Relaxed structures: Y2Ir2In

Biaxial strain was applied to Y2Ir2In in the (100) plane. Positive strain is tensile. Indices refer to the conventional cell of the ordered crystal (Immm). The atoms and the rest of the lattice relaxed, so that the only stress is the imposed one.

Y2Ir2In (Immm), relaxed in MS-PBEl (VASP):
{"group": "Immm", "cell": {"a": 4.374, "b": 5.855, "c": 8.394}, "sites": [["In", "2b", 0, 0.5, 0.5], ["Ir", "4g", 0, 0.2841, 0], ["Y", "4i", 0, 0, 0.2948]]}

Y2Ir2In (Immm), relaxed in LDA (SIESTA):
{"group": "Immm", "cell": {"a": 4.361, "b": 5.791, "c": 8.113}, "sites": [["In", "2b", 0, 0.5, 0.5], ["Ir", "4g", 0, 0.2807, 0], ["Y", "4i", 0, 0, 0.2949]]}

Y2Ir2In (Immm), -3% biaxial strain in the (100) plane, relaxed in r2SCAN (our DFT code):
{"group": "Immm", "cell": {"a": 4.515, "b": 5.716, "c": 8.071}, "sites": [["In", "2b", 0, 0.5, 0.5], ["Ir", "4g", 0, 0.278, 0], ["Y", "4i", 0, 0, 0.295]]}

Y2Ir2In (Immm), -3% biaxial strain in the (100) plane, relaxed in PBEsol (our DFT code):
{"group": "Immm", "cell": {"a": 4.498, "b": 5.657, "c": 7.979}, "sites": [["In", "2b", 0, 0.5, 0.5], ["Ir", "4g", 0, 0.2763, 0], ["Y", "4i", 0, 0, 0.2958]]}

Y2Ir2In (Immm), -3% biaxial strain in the (100) plane, relaxed in MS-PBEl (VASP):
{"group": "Immm", "cell": {"a": 4.504, "b": 5.678, "c": 8.142}, "sites": [["In", "2b", 0, 0.5, 0.5], ["Ir", "4g", 0, 0.279, 0], ["Y", "4i", 0, 0, 0.295]]}

Y2Ir2In (Immm), -3% biaxial strain in the (100) plane, relaxed in HSE06 (our DFT code):
{"group": "Immm", "cell": {"a": 4.497, "b": 5.733, "c": 8.014}, "sites": [["In", "2b", 0, 0.5, 0.5], ["Ir", "4g", 0, 0.2728, 0], ["Y", "4i", 0, 0, 0.2972]]}

Y2Ir2In (Immm), -3% biaxial strain in the (100) plane, relaxed in LDA (SIESTA):
{"group": "Immm", "cell": {"a": 4.498, "b": 5.617, "c": 7.87}, "sites": [["In", "2b", 0, 0.5, 0.5], ["Ir", "4g", 0, 0.2759, 0], ["Y", "4i", 0, 0, 0.296]]}

Y2Ir2In (Immm), -1.5% biaxial strain in the (100) plane, relaxed in r2SCAN (our DFT code):
{"group": "Immm", "cell": {"a": 4.448, "b": 5.805, "c": 8.195}, "sites": [["In", "2b", 0, 0.5, 0.5], ["Ir", "4g", 0, 0.2801, 0], ["Y", "4i", 0, 0, 0.2949]]}

Y2Ir2In (Immm), -1.5% biaxial strain in the (100) plane, relaxed in PBEsol (our DFT code):
{"group": "Immm", "cell": {"a": 4.431, "b": 5.745, "c": 8.103}, "sites": [["In", "2b", 0, 0.5, 0.5], ["Ir", "4g", 0, 0.2785, 0], ["Y", "4i", 0, 0, 0.2954]]}

Y2Ir2In (Immm), -1.5% biaxial strain in the (100) plane, relaxed in MS-PBEl (VASP):
{"group": "Immm", "cell": {"a": 4.439, "b": 5.766, "c": 8.268}, "sites": [["In", "2b", 0, 0.5, 0.5], ["Ir", "4g", 0, 0.2815, 0], ["Y", "4i", 0, 0, 0.2947]]}

Y2Ir2In (Immm), -1.5% biaxial strain in the (100) plane, relaxed in HSE06 (our DFT code):
{"group": "Immm", "cell": {"a": 4.432, "b": 5.822, "c": 8.138}, "sites": [["In", "2b", 0, 0.5, 0.5], ["Ir", "4g", 0, 0.2741, 0], ["Y", "4i", 0, 0, 0.2975]]}

Y2Ir2In (Immm), -1.5% biaxial strain in the (100) plane, relaxed in LDA (SIESTA):
{"group": "Immm", "cell": {"a": 4.429, "b": 5.704, "c": 7.992}, "sites": [["In", "2b", 0, 0.5, 0.5], ["Ir", "4g", 0, 0.2782, 0], ["Y", "4i", 0, 0, 0.2952]]}

Y2Ir2In (Immm), +1.5% biaxial strain in the (100) plane, relaxed in r2SCAN (our DFT code):
{"group": "Immm", "cell": {"a": 4.314, "b": 5.981, "c": 8.445}, "sites": [["In", "2b", 0, 0.5, 0.5], ["Ir", "4g", 0, 0.2841, 0], ["Y", "4i", 0, 0, 0.296]]}

Y2Ir2In (Immm), +1.5% biaxial strain in the (100) plane, relaxed in PBEsol (our DFT code):
{"group": "Immm", "cell": {"a": 4.296, "b": 5.92, "c": 8.35}, "sites": [["In", "2b", 0, 0.5, 0.5], ["Ir", "4g", 0, 0.283, 0], ["Y", "4i", 0, 0, 0.2958]]}

Y2Ir2In (Immm), +1.5% biaxial strain in the (100) plane, relaxed in MS-PBEl (VASP):
{"group": "Immm", "cell": {"a": 4.311, "b": 5.942, "c": 8.52}, "sites": [["In", "2b", 0, 0.5, 0.5], ["Ir", "4g", 0, 0.2867, 0], ["Y", "4i", 0, 0, 0.2953]]}

Y2Ir2In (Immm), +1.5% biaxial strain in the (100) plane, relaxed in HSE06 (our DFT code):
{"group": "Immm", "cell": {"a": 4.305, "b": 5.999, "c": 8.386}, "sites": [["In", "2b", 0, 0.5, 0.5], ["Ir", "4g", 0, 0.2776, 0], ["Y", "4i", 0, 0, 0.2988]]}

Y2Ir2In (Immm), +1.5% biaxial strain in the (100) plane, relaxed in LDA (SIESTA):
{"group": "Immm", "cell": {"a": 4.292, "b": 5.878, "c": 8.235}, "sites": [["In", "2b", 0, 0.5, 0.5], ["Ir", "4g", 0, 0.2831, 0], ["Y", "4i", 0, 0, 0.2951]]}

Y2Ir2In (Immm), +3% biaxial strain in the (100) plane, relaxed in r2SCAN (our DFT code):
{"group": "Immm", "cell": {"a": 4.244, "b": 6.07, "c": 8.57}, "sites": [["In", "2b", 0, 0.5, 0.5], ["Ir", "4g", 0, 0.2859, 0], ["Y", "4i", 0, 0, 0.2974]]}

Y2Ir2In (Immm), +3% biaxial strain in the (100) plane, relaxed in PBEsol (our DFT code):
{"group": "Immm", "cell": {"a": 4.227, "b": 6.007, "c": 8.473}, "sites": [["In", "2b", 0, 0.5, 0.5], ["Ir", "4g", 0, 0.2851, 0], ["Y", "4i", 0, 0, 0.2967]]}

Y2Ir2In (Immm), +3% biaxial strain in the (100) plane, relaxed in MS-PBEl (VASP):
{"group": "Immm", "cell": {"a": 4.245, "b": 6.029, "c": 8.645}, "sites": [["In", "2b", 0, 0.5, 0.5], ["Ir", "4g", 0, 0.2892, 0], ["Y", "4i", 0, 0, 0.2963]]}

Y2Ir2In (Immm), +3% biaxial strain in the (100) plane, relaxed in HSE06 (our DFT code):
{"group": "Immm", "cell": {"a": 4.242, "b": 6.088, "c": 8.51}, "sites": [["In", "2b", 0, 0.5, 0.5], ["Ir", "4g", 0, 0.2798, 0], ["Y", "4i", 0, 0, 0.2999]]}

Y2Ir2In (Immm), +3% biaxial strain in the (100) plane, relaxed in LDA (SIESTA):
{"group": "Immm", "cell": {"a": 4.221, "b": 5.965, "c": 8.357}, "sites": [["In", "2b", 0, 0.5, 0.5], ["Ir", "4g", 0, 0.2856, 0], ["Y", "4i", 0, 0, 0.2959]]}

Y2Ir2In (Immm), +3% biaxial strain in the (100) plane, other dimensions held, relaxed in r2SCAN (our DFT code):
{"group": "Immm", "cell": {"a": 4.381, "b": 6.07, "c": 8.57}, "sites": [["In", "2b", 0, 0.5, 0.5], ["Ir", "4g", 0, 0.2889, 0], ["Y", "4i", 0, 0, 0.2948]]}

Y2Ir2In (Immm), +3% biaxial strain in the (100) plane, other dimensions held, relaxed in PBEsol (our DFT code):
{"group": "Immm", "cell": {"a": 4.363, "b": 6.007, "c": 8.473}, "sites": [["In", "2b", 0, 0.5, 0.5], ["Ir", "4g", 0, 0.286, 0], ["Y", "4i", 0, 0, 0.2953]]}

Y2Ir2In (Immm), +3% biaxial strain in the (100) plane, other dimensions held, relaxed in MS-PBEl (VASP):
{"group": "Immm", "cell": {"a": 4.375, "b": 6.029, "c": 8.645}, "sites": [["In", "2b", 0, 0.5, 0.5], ["Ir", "4g", 0, 0.2906, 0], ["Y", "4i", 0, 0, 0.2948]]}

Y2Ir2In (Immm), +3% biaxial strain in the (100) plane, other dimensions held, relaxed in HSE06 (our DFT code):
{"group": "Immm", "cell": {"a": 4.368, "b": 6.088, "c": 8.51}, "sites": [["In", "2b", 0, 0.5, 0.5], ["Ir", "4g", 0, 0.279, 0], ["Y", "4i", 0, 0, 0.299]]}

Y2Ir2In (Immm), +3% biaxial strain in the (100) plane, other dimensions held, relaxed in LDA (SIESTA):
{"group": "Immm", "cell": {"a": 4.361, "b": 5.965, "c": 8.357}, "sites": [["In", "2b", 0, 0.5, 0.5], ["Ir", "4g", 0, 0.2857, 0], ["Y", "4i", 0, 0, 0.2947]]}
